Relaxed structures: TiSnTe4

In TiSnTe4, a fraction x of the Ti atoms was replaced by Zr. Every composition used one cell of 12 atoms with 2 of these sites, and the atoms and the lattice relaxed.

ZrTiSn2Te8 (Cm), relaxed in rev-vdW-DF2 (VASP):
{"group": "Cm", "cell": {"a": 16.19, "b": 4.016, "c": 11.372, "beta": 90.33}, "sites": [["Sn", "2a", 0.2258, 0.5, 0.6825], ["Sn", "2a", 0.2768, 0, 0.187], ["Te", "2a", 0.0131, 0.5, 0.9703], ["Te", "2a", 0.1001, 0.5, 0.1823], ["Te", "2a", 0.1062, 0, 0.7332], ["Te", "2a", 0.2312, 0, 0.4343], ["Te", "2a", 0.2767, 0.5, 0.93], ["Te", "2a", 0.3944, 0.5, 0.2458], ["Te", "2a", 0.3976, 0, 0.6852], ["Te", "2a", 0.4785, 0, 0.4739], ["Ti", "2a", 0.3515, 0.5, 0.5039], ["Zr", "2a", 0.1482, 0, 0.9973]]}

ZrSnTe4 (Cmc21), relaxed in r2SCAN+rVV10 (VASP):
{"group": "Cmc2_1", "cell": {"a": 4.08, "b": 16.479, "c": 11.475}, "sites": [["Sn", "4a", 0, 0.2753, 0.8098], ["Te", "4a", 0, 0.1101, 0.2634], ["Te", "4a", 0, 0.2258, 0.569], ["Te", "4a", 0, 0.4, 0.3186], ["Te", "4a", 0, 0.4819, 0.5265], ["Zr", "4a", 0, 0.1497, 0.9997]]}

ZrSnTe4 (Cmc21), relaxed in rev-vdW-DF2 (VASP):
{"group": "Cmc2_1", "cell": {"a": 4.063, "b": 16.291, "c": 11.465}, "sites": [["Sn", "4a", 0, 0.2755, 0.8113], ["Te", "4a", 0, 0.1067, 0.2625], ["Te", "4a", 0, 0.225, 0.5676], ["Te", "4a", 0, 0.4008, 0.3174], ["Te", "4a", 0, 0.4852, 0.528], ["Zr", "4a", 0, 0.148, 0.0003]]}
